Relaxed structures: WPt3

In WPt3, one W atom in 6 was replaced by Nb, Mo or Ta. All runs used one cell of 24 atoms, in which the atoms and the lattice relaxed.

Nb substituting for W in WPt3 (P63/mmc), 1 in 6, relaxed in r2SCAN:
{"group": "R32", "cell": {"a": 9.574, "c": 13.911}, "sites": [["Nb", "3a", 0, 0, 0], ["Pt", "9d", 0, 0.4948, 0], ["Pt", "9e", 0, 0.8386, 0.5], ["Pt", "18f", 0.0003, 0.8374, 0.832], ["Pt", "18f", 0.001, 0.4956, 0.3326], ["W", "6c", 0, 0, 0.3333], ["W", "9e", 0, 0.3346, 0.5]]}

Nb substituting for W in WPt3 (P63/mmc), 1 in 6, relaxed in PBEsol:
{"group": "R32", "cell": {"a": 9.54, "c": 13.816}, "sites": [["Nb", "3a", 0, 0, 0], ["Pt", "9d", 0, 0.4948, 0], ["Pt", "9e", 0, 0.8385, 0.5], ["Pt", "18f", 0.0002, 0.8373, 0.8322], ["Pt", "18f", 0.0009, 0.4957, 0.3327], ["W", "6c", 0, 0, 0.3333], ["W", "9e", 0, 0.3344, 0.5]]}

Mo substituting for W in WPt3 (P63/mmc), 1 in 6, relaxed in r2SCAN:
{"group": "R32", "cell": {"a": 9.573, "c": 13.854}, "sites": [["Mo", "3a", 0, 0, 0], ["Pt", "9d", 0, 0.4953, 0], ["Pt", "9e", 0, 0.8384, 0.5], ["Pt", "18f", 0.0002, 0.8383, 0.1669], ["Pt", "18f", 0.001, 0.4954, 0.3334], ["W", "6c", 0, 0, 0.3332], ["W", "9e", 0, 0.3337, 0.5]]}

Mo substituting for W in WPt3 (P63/mmc), 1 in 6, relaxed in PBEsol:
{"group": "R32", "cell": {"a": 9.538, "c": 13.761}, "sites": [["Mo", "3a", 0, 0, 0], ["Pt", "9d", 0, 0.4953, 0], ["Pt", "9e", 0, 0.8382, 0.5], ["Pt", "18f", 0.0002, 0.8382, 0.1669], ["Pt", "18f", 0.0007, 0.4955, 0.3334], ["W", "6c", 0, 0, 0.3332], ["W", "9e", 0, 0.3337, 0.5]]}

Ta substituting for W in WPt3 (P63/mmc), 1 in 6, relaxed in r2SCAN:
{"group": "R32", "cell": {"a": 9.573, "c": 13.909}, "sites": [["Pt", "9d", 0, 0.4947, 0], ["Pt", "9e", 0, 0.8386, 0.5], ["Pt", "18f", 0.0004, 0.8375, 0.8325], ["Pt", "18f", 0.0007, 0.4954, 0.3326], ["Ta", "3a", 0, 0, 0], ["W", "6c", 0, 0, 0.3332], ["W", "9e", 0, 0.3343, 0.5]]}

Ta substituting for W in WPt3 (P63/mmc), 1 in 6, relaxed in PBEsol:
{"group": "R32", "cell": {"a": 9.539, "c": 13.817}, "sites": [["Pt", "9d", 0, 0.4948, 0], ["Pt", "9e", 0, 0.8385, 0.5], ["Pt", "18f", 0.0003, 0.8374, 0.8326], ["Pt", "18f", 0.0008, 0.4956, 0.3327], ["Ta", "3a", 0, 0, 0], ["W", "6c", 0, 0, 0.3332], ["W", "9e", 0, 0.3341, 0.5]]}
